Crystal record: Ru2CoNi (P2/m)

The starting structure is that of CoFe (Cmmm), with half of the Co replaced by Ni and Fe replaced by Ru in one ordered arrangement.

Method
VASP relaxed the cell in PBEsol, with PBE PAW potentials (Co, Ni, Ru_pv), a 500 eV cutoff, Gaussian smearing of 0.1 eV. That geometry also served for LAK (VASP). A copy was also relaxed with the machine-learned potential PET-OMat-S.

Computing times, on virtual CPUs of a shared server
Method | k-points | One run
PBEsol (VASP) | 14×8×8 | 3 min on 6 CPUs
LAK (VASP) | 14×8×8 | 11 min on 8 CPUs
PET-OMat-S | n/a | under 1 s on 1 CPU
One run is the wall time to compute the 4-atom cell from scratch, at fixed geometry with those k-points, plus any analysis of its bands, orbitals and charges, which differs between methods.

A machine-learned potential finds that this structure, once disturbed, distorts and gains at least 255 meV per atom. The density of states is a broadened average over interpolated bands, and can be 20% or more from the value at the Fermi level itself. The Fermi velocity is from interpolated bands, which at times puts it 10 to 20% too low. The spins were started parallel, and another order may lie lower.

Structure
{"space_group": "P2/m (No. 10)", "abc_angstrom": [2.541, 4.221, 4.615], "angles": [90, 95.56, 90], "sites": [["Co", "1g", 0.5, 0, 0.5], ["Ni", "1a", 0, 0, 0], ["Ru", "2n", 0.2157, 0.5, 0.7568]]}

Stability
At 0 K, PET-OMat-S finds it unstable against strain. In PBEsol it is unstable against its elements.

Properties
Property | PBEsol | PET-OMat-S | LAK
Formation energy (eV/atom) | 0.402 | 0.372 | n/a
Spin moment per atom (μB) | 0.57 | n/a | 1.34
Volume per atom (Å³) | 12.32 | 12.80 | n/a
Density of states at E_F (states/eV per atom) | 1.60 | n/a | 0.81
Mean Fermi velocity (10⁵ m/s) | 2.3 | n/a | 4.0

It has no band gap in PBEsol, and the states at the Fermi level are mainly Ru d, Co d and Ni d. In Quantum ESPRESSO, PBEsol gives a spin moment per atom of 0.63 μB.